Relaxed structures: YCuSe2

In YCuSe2, a fraction x of the Cu atoms was replaced by Ag. Every composition used one cell of 8 atoms with 2 of these sites, and the atoms and the lattice relaxed.

YCuSe2 (P2/m), relaxed in PBEsol (VASP):
{"group": "P2/m", "cell": {"a": 6.364, "b": 4.023, "c": 6.943, "beta": 91.44}, "sites": [["Cu", "2m", 0.3598, 0, 0.3424], ["Se", "2m", 0.2566, 0, 0.676], ["Se", "2n", 0.2602, 0.5, 0.1688], ["Y", "1a", 0, 0, 0], ["Y", "1f", 0, 0.5, 0.5]]}

YCuSe2 (P2/m), relaxed in vdW-DF3-opt2 (Quantum ESPRESSO):
{"group": "P2/m", "cell": {"a": 6.396, "b": 4.049, "c": 6.983, "beta": 90.9}, "sites": [["Cu", "2m", 0.3598, 0, 0.3389], ["Se", "2m", 0.2549, 0, 0.6743], ["Se", "2n", 0.2608, 0.5, 0.1653], ["Y", "1a", 0, 0, 0], ["Y", "1f", 0, 0.5, 0.5]]}

Y2CuAgSe4 (Pm), relaxed in PBEsol (VASP):
{"group": "Pm", "cell": {"a": 6.536, "b": 4.092, "c": 7.057, "beta": 90.45}, "sites": [["Ag", "1a", 0.375, 0, 0.3343], ["Cu", "1a", 0.6348, 0, 0.6649], ["Se", "1a", 0.2528, 0, 0.6867], ["Se", "1a", 0.7695, 0, 0.3395], ["Se", "1b", 0.2331, 0.5, 0.1486], ["Se", "1b", 0.739, 0.5, 0.8246], ["Y", "1a", 0.9829, 0, 0.997], ["Y", "1b", 0.0129, 0.5, 0.5044]]}

Y2CuAgSe4 (Pm), relaxed in vdW-DF3-opt2 (Quantum ESPRESSO):
{"group": "Pm", "cell": {"a": 6.587, "b": 4.121, "c": 7.101, "beta": 90.49}, "sites": [["Ag", "1a", 0.3793, 0, 0.6731], ["Cu", "1a", 0.6319, 0, 0.3287], ["Se", "1a", 0.2503, 0, 0.3165], ["Se", "1a", 0.7728, 0, 0.6565], ["Se", "1b", 0.2321, 0.5, 0.8561], ["Se", "1b", 0.7382, 0.5, 0.1705], ["Y", "1a", 0.9816, 0, 0.0029], ["Y", "1b", 0.0138, 0.5, 0.4957]]}

YAgSe2 (P2/m), relaxed in r2SCAN (VASP):
{"group": "P2/m", "cell": {"a": 6.951, "b": 4.191, "c": 7.23, "beta": 90.68}, "sites": [["Ag", "2m", 0.4025, 0, 0.6826], ["Se", "2m", 0.2213, 0, 0.3339], ["Se", "2n", 0.2273, 0.5, 0.8404], ["Y", "1a", 0, 0, 0], ["Y", "1f", 0, 0.5, 0.5]]}
